Relaxed structures: AlInAs2

Hydrostatic pressure was applied to AlInAs2. The atoms and the lattice relaxed at each pressure.

AlInAs2 (P-3m1), at 1 GPa, relaxed in rVV10:
{"group": "P-3m1", "cell": {"a": 4.002, "c": 14.849}, "sites": [["Al", "2c", 0, 0, 0.1412], ["As", "2d", "1/3", "2/3", 0.4453], ["As", "2d", "1/3", "2/3", 0.908], ["In", "2c", 0, 0, 0.3274]]}

AlInAs2 (P-3m1), at 2 GPa, relaxed in rVV10:
{"group": "P-3m1", "cell": {"a": 3.977, "c": 14.709}, "sites": [["Al", "2c", 0, 0, 0.1407], ["As", "2d", "1/3", "2/3", 0.4446], ["As", "2d", "1/3", "2/3", 0.9101], ["In", "2c", 0, 0, 0.3268]]}

AlInAs2 (P-3m1), at 3 GPa, relaxed in rVV10:
{"group": "P-3m1", "cell": {"a": 3.952, "c": 14.608}, "sites": [["Al", "2c", 0, 0, 0.1406], ["As", "2d", "1/3", "2/3", 0.4442], ["As", "2d", "1/3", "2/3", 0.9116], ["In", "2c", 0, 0, 0.3264]]}
